Relaxed structures: ZrRu

In ZrRu, every Zr atom was replaced by Sc, Ti or Hf. Each began in the structure of ZrRu, and the atoms and the lattice relaxed within its symmetry.

ZrRu (Pm-3m), relaxed in PBE+SOC (VASP):
{"group": "Pm-3m", "cell": {"a": 3.27}, "sites": [["Ru", "1a", 0, 0, 0], ["Zr", "1b", 0.5, 0.5, 0.5]]}

ScRu (Pm-3m), relaxed in PBE+SOC (VASP):
{"group": "Pm-3m", "cell": {"a": 3.214}, "sites": [["Ru", "1a", 0, 0, 0], ["Sc", "1b", 0.5, 0.5, 0.5]]}

TiRu (Pm-3m), relaxed in PBE+SOC (VASP):
{"group": "Pm-3m", "cell": {"a": 3.081}, "sites": [["Ru", "1a", 0, 0, 0], ["Ti", "1b", 0.5, 0.5, 0.5]]}

HfRu (Pm-3m), relaxed in PBE+SOC (VASP):
{"group": "Pm-3m", "cell": {"a": 3.242}, "sites": [["Hf", "1b", 0.5, 0.5, 0.5], ["Ru", "1a", 0, 0, 0]]}

TiRu (Pm-3m), held on the lattice of ZrRu, relaxed in PBE+SOC (VASP):
{"group": "Pm-3m", "cell": {"a": 3.27}, "sites": [["Ru", "1a", 0, 0, 0], ["Ti", "1b", 0.5, 0.5, 0.5]]}
